Crystal record: CoNbF7 (P21/m)

The starting structure is that of PbTaF7 (P21/m), with Pb replaced by Co, and Ta replaced by Nb.

Method
VASP relaxed the atoms and the lattice in PBE+U, with PBE PAW potentials (F, Co, Nb_pv), a 520 eV cutoff, Gaussian smearing of 0.05 eV, U = 3.32 eV on Co d and 5×3×4 k-points along the computed cell's own vectors. r2SCAN was run once at that geometry, with no U, from the same starting spins. The spins are collinear and spin–orbit coupling is left out, so no moment has an orbital part. An atom's moment is the part within a sphere round it, so the atoms' moments needn't add up to the cell's. In a test, such moments on V to Ni lay typically 0.2 to 0.4 μB from measured ordered moments. In a test, a search of spin orders like the one below ended with antiparallel spins for three in four known antiferromagnets, and with parallel ones for seven in eight ferromagnets.

Computing times, on virtual CPUs of a shared server
Method | k-points | Work | Runs | Total CPU time
PBE+U (VASP) | 5×3×4 | 1 cell of 18 atoms, relaxed | 6 | 2.7 h
r2SCAN (VASP) | 5×3×4 | 1 cell of 18 atoms, fixed geometry | 1 | 96 min
A total includes any relaxation, mostly from another method's geometry, and further runs for band edges, spin states, other properties or references, whose cells and meshes can differ.

A machine-learned potential finds that the relaxed structure, once disturbed, distorts and gains about 15 meV per atom or more. The atoms moved far, or the cell changed much in shape, as it relaxed. So its bonds may not be those of the starting structure. The PBE+U formation energy is against the pure elements, each relaxed by the same method but with no U on Co. It includes the fitted corrections of Wang et al. (2021) that the Materials Project uses: −0.462 eV for each F and −1.638 eV for each Co. In a test on known compounds, such values lay typically 0.05 eV per atom from measured enthalpies, and over 0.18 in one case of ten. It doesn't show whether the crystal is stable against other compounds.

Structure
The crystal is monoclinic, P21/m (No. 11), with a = 5.332 Å, b = 8.001 Å, c = 6.846 Å, β = 112.8°. These and the sites are of the conventional cell, and the computed one has 18 atoms.

Element | Site | Position | Spin moment in PBE+U (μB) | Spin moment in r2SCAN (μB)
F | 2e | 0.7683, 1/4, 0.1288 | 0.03 | 0.03
F | 4f | 0.2832, 0.5449, 0.1571 | 0.00 | 0.00
F | 4f | 0.2234, 0.0951, 0.5891 | 0.04 | 0.05
F | 2e | 0.6263, 1/4, 0.5367 | 0.03 | 0.04
F | 2e | 0.2645, 1/4, 0.9238 | 0.00 | 0.00
Co | 2e | 0.0814, 3/4, 0.5648 | 2.79 | 2.75
Nb | 2e | 0.4692, 3/4, 0.1957 | 0.02 | 0.02

Results
Net spin moment of the 18-atom cell: PBE+U gives 6.00 μB, r2SCAN gives 6.00 μB
Formation energy: PBE+U gives −2.982 eV/atom
Volume: PBE+U gives 14.96 Å³ per atom

In PBE+U the state given has parallel spins, and a gap at the computed k-points. Its spins started with sizes of 4 μB on Co and 0.6 μB on Nb. The crystal was first relaxed from a start with parallel spins, and one other pattern of signs was then tried at that geometry. The first state is the one given. The other had antiparallel spins that cancel, and lay within 1 meV per atom of Co of it, above or below. So small a difference leaves the true order open. The relaxation kept the symmetry of the atoms and their starting spins. Any distortions of under 0.02 Å were then averaged out.